Relaxed structures: Zn2Ga2Al3

Films of Zn2Ga2Al3 with (100) faces were cut to different thicknesses. Each has the bulk's composition, and bare surfaces. Indices refer to the conventional cell of the ordered crystal (C2/m). The in-plane lattice was held at the bulk's, and all atoms relaxed.

Zn2Ga2Al3 (C2/m), relaxed in PBEsol:
{"group": "C2/m", "cell": {"a": 12.345, "b": 2.897, "c": 6.672, "beta": 110.53}, "sites": [["Al", "2a", 0, 0, 0], ["Al", "4i", 0.2166, 0.5, 0.1485], ["Ga", "4i", 0.135, 0, 0.4292], ["Zn", "4i", 0.0751, 0.5, 0.7245]]}

Zn2Ga2Al3 (C2/m), relaxed in r2SCAN+SOC:
{"group": "C2/m", "cell": {"a": 12.364, "b": 2.889, "c": 6.668, "beta": 110.72}, "sites": [["Al", "2a", 0, 0, 0], ["Al", "4i", 0.2161, 0.5, 0.1478], ["Ga", "4i", 0.1352, 0, 0.428], ["Zn", "4i", 0.0759, 0.5, 0.7253]]}

The (100) surface of Zn2Ga2Al3 (C2/m), 5.7 Å film, relaxed in r2SCAN:
7
Lattice="2.8908 0 0 0 6.6639 0 0 0 17.9403" pbc="T T F"
Al 0 4.342 6.515
Ga 1.445 2.18 7.549
Zn 0 6.612 7.804
Al 1.445 4.51 8.97
Zn 0 2.409 10.136
Ga 1.445 0.177 10.391
Al 0 4.679 11.425

The (100) surface of Zn2Ga2Al3 (C2/m), 5.7 Å film, relaxed in PBEsol:
7
Lattice="2.8955 0 0 0 6.672 0 0 0 17.9403" pbc="T T F"
Al 0 4.352 6.513
Ga 1.448 2.17 7.561
Zn 0 6.615 7.818
Al 1.448 4.516 8.97
Zn 0 2.417 10.122
Ga 1.448 0.19 10.38
Al 0 4.679 11.428

The (100) surface of Zn2Ga2Al3 (C2/m), 5.7 Å film, relaxed in r2SCAN+SOC:
7
Lattice="2.8902 0 0 0 6.6671 0 0 0 17.9403" pbc="T T F"
Al 0 4.341 6.517
Ga 1.445 2.18 7.551
Zn 0 6.614 7.802
Al 1.445 4.512 8.97
Zn 0 2.411 10.138
Ga 1.445 0.178 10.39
Al 0 4.684 11.424

The (100) surface of Zn2Ga2Al3 (C2/m), 11.4 Å film, relaxed in r2SCAN:
14
Lattice="2.8908 0 0 0 6.6639 0 0 0 23.6476" pbc="T T F"
Al 0 4.503 6.459
Ga 1.445 2.295 7.354
Zn 0 0.101 7.913
Al 1.445 4.592 8.942
Zn 0 2.408 9.82
Ga 1.445 0.179 10.452
Al 0 4.595 11.4
Al 1.445 2.272 12.247
Ga 0 0.024 13.196
Zn 1.445 4.459 13.828
Al 0 2.275 14.705
Zn 1.445 0.102 15.735
Ga 0 4.572 16.294
Al 1.445 2.365 17.188

The (100) surface of Zn2Ga2Al3 (C2/m), 11.4 Å film, relaxed in PBEsol:
14
Lattice="2.8955 0 0 0 6.672 0 0 0 23.6476" pbc="T T F"
Al 0 4.544 6.473
Ga 1.448 2.3 7.331
Zn 0 0.119 7.946
Al 1.448 4.599 8.955
Zn 0 2.407 9.801
Ga 1.448 0.189 10.46
Al 0 4.597 11.409
Al 1.448 2.279 12.239
Ga 0 0.015 13.188
Zn 1.448 4.468 13.846
Al 0 2.277 14.693
Zn 1.448 0.085 15.702
Ga 0 4.575 16.317
Al 1.448 2.332 17.174

The (100) surface of Zn2Ga2Al3 (C2/m), 11.4 Å film, relaxed in r2SCAN+SOC:
14
Lattice="2.8902 0 0 0 6.6671 0 0 0 23.6476" pbc="T T F"
Al 0 4.505 6.462
Ga 1.445 2.295 7.356
Zn 0 0.101 7.915
Al 1.445 4.594 8.944
Zn 0 2.407 9.822
Ga 1.445 0.177 10.454
Al 0 4.596 11.4
Al 1.445 2.275 12.248
Ga 0 0.026 13.193
Zn 1.445 4.464 13.826
Al 0 2.277 14.704
Zn 1.445 0.103 15.733
Ga 0 4.576 16.292
Al 1.445 2.365 17.186

The (100) surface of Zn2Ga2Al3 (C2/m), 17.1 Å film, relaxed in r2SCAN:
21
Lattice="2.8908 0 0 0 6.6639 0 0 0 29.355" pbc="T T F"
Al 0 4.61 6.508
Ga 1.445 2.398 7.385
Zn 0 0.201 7.918
Al 1.445 4.68 8.966
Zn 0 2.493 9.807
Ga 1.445 0.259 10.46
Al 0 4.645 11.416
Al 1.445 2.359 12.207
Ga 0 0.131 13.101
Zn 1.445 4.552 13.812
Al 0 2.357 14.677
Zn 1.445 0.161 15.543
Ga 0 4.583 16.254
Al 1.445 2.354 17.148
Al 0 0.068 17.939
Ga 1.445 4.455 18.895
Zn 0 2.22 19.548
Al 1.445 0.034 20.389
Zn 0 4.512 21.437
Ga 1.445 2.316 21.97
Al 0 0.103 22.847

The (100) surface of Zn2Ga2Al3 (C2/m), 17.1 Å film, relaxed in PBEsol:
21
Lattice="2.8955 0 0 0 6.672 0 0 0 29.355" pbc="T T F"
Al 0 4.616 6.525
Ga 1.448 2.374 7.389
Zn 0 0.188 7.954
Al 1.448 4.664 8.984
Zn 0 2.478 9.81
Ga 1.448 0.252 10.465
Al 0 4.641 11.429
Al 1.448 2.351 12.209
Ga 0 0.118 13.109
Zn 1.448 4.556 13.817
Al 0 2.36 14.677
Zn 1.448 0.164 15.538
Ga 0 4.601 16.246
Al 1.448 2.368 17.146
Al 0 0.078 17.926
Ga 1.448 4.468 18.89
Zn 0 2.241 19.545
Al 1.448 0.055 20.371
Zn 0 4.532 21.401
Ga 1.448 2.346 21.966
Al 0 0.103 22.83

The (100) surface of Zn2Ga2Al3 (C2/m), 17.1 Å film, relaxed in r2SCAN+SOC:
21
Lattice="2.8902 0 0 0 6.6671 0 0 0 29.355" pbc="T T F"
Al 0 4.613 6.514
Ga 1.445 2.397 7.389
Zn 0 0.202 7.923
Al 1.445 4.68 8.97
Zn 0 2.494 9.814
Ga 1.445 0.257 10.46
Al 0 4.648 11.418
Al 1.445 2.36 12.208
Ga 0 0.132 13.104
Zn 1.445 4.553 13.809
Al 0 2.358 14.677
Zn 1.445 0.163 15.546
Ga 0 4.584 16.251
Al 1.445 2.356 17.147
Al 0 0.068 17.937
Ga 1.445 4.459 18.895
Zn 0 2.222 19.541
Al 1.445 0.035 20.385
Zn 0 4.514 21.432
Ga 1.445 2.319 21.966
Al 0 0.103 22.841

The (100) surface of Zn2Ga2Al3 (C2/m), 22.8 Å film, relaxed in r2SCAN:
28
Lattice="2.8908 0 0 0 6.6639 0 0 0 35.0623" pbc="T T F"
Al 0 4.466 6.407
Ga 1.445 2.27 7.311
Zn 0 0.069 7.839
Al 1.445 4.575 8.879
Zn 0 2.414 9.76
Ga 1.445 0.169 10.364
Al 0 4.596 11.348
Al 1.445 2.293 12.156
Ga 0 0.087 13.081
Zn 1.445 4.512 13.767
Al 0 2.346 14.638
Zn 1.445 0.2 15.527
Ga 0 4.62 16.212
Al 1.445 2.413 17.143
Al 0 0.147 17.919
Ga 1.445 4.604 18.85
Zn 0 2.36 19.536
Al 1.445 0.214 20.425
Zn 0 4.712 21.295
Ga 1.445 2.473 21.982
Al 0 0.267 22.907
Al 1.445 4.628 23.715
Ga 0 2.391 24.698
Zn 1.445 0.146 25.302
Al 0 4.649 26.183
Zn 1.445 2.491 27.223
Ga 0 0.29 27.752
Al 1.445 4.758 28.656

The (100) surface of Zn2Ga2Al3 (C2/m), 22.8 Å film, relaxed in PBEsol:
28
Lattice="2.8955 0 0 0 6.672 0 0 0 35.0623" pbc="T T F"
Al 0 4.407 6.424
Ga 1.448 2.192 7.336
Zn 0 6.669 7.871
Al 1.448 4.519 8.901
Zn 0 2.359 9.774
Ga 1.448 0.124 10.382
Al 0 4.558 11.369
Al 1.448 2.252 12.166
Ga 0 0.048 13.094
Zn 1.448 4.491 13.779
Al 0 2.33 14.65
Zn 1.448 0.182 15.523
Ga 0 4.628 16.215
Al 1.448 2.415 17.147
Al 0 0.148 17.915
Ga 1.448 4.608 18.847
Zn 0 2.381 19.54
Al 1.448 0.234 20.413
Zn 0 4.744 21.283
Ga 1.448 2.515 21.968
Al 0 0.311 22.896
Al 1.448 4.677 23.693
Ga 0 2.439 24.68
Zn 1.448 0.204 25.289
Al 0 4.716 26.161
Zn 1.448 2.566 27.191
Ga 0 0.372 27.726
Al 1.448 4.829 28.638

The (100) surface of Zn2Ga2Al3 (C2/m), 22.8 Å film, relaxed in r2SCAN+SOC:
28
Lattice="2.8902 0 0 0 6.6671 0 0 0 35.0623" pbc="T T F"
Al 0 4.472 6.41
Ga 1.445 2.275 7.316
Zn 0 0.072 7.844
Al 1.445 4.58 8.882
Zn 0 2.417 9.766
Ga 1.445 0.17 10.369
Al 0 4.603 11.35
Al 1.445 2.298 12.158
Ga 0 0.093 13.084
Zn 1.445 4.518 13.766
Al 0 2.352 14.639
Zn 1.445 0.205 15.528
Ga 0 4.625 16.208
Al 1.445 2.417 17.145
Al 0 0.145 17.917
Ga 1.445 4.604 18.854
Zn 0 2.356 19.534
Al 1.445 0.209 20.423
Zn 0 4.71 21.296
Ga 1.445 2.468 21.978
Al 0 0.263 22.904
Al 1.445 4.626 23.712
Ga 0 2.391 24.694
Zn 1.445 0.145 25.296
Al 0 4.649 26.18
Zn 1.445 2.489 27.218
Ga 0 0.286 27.747
Al 1.445 4.756 28.653
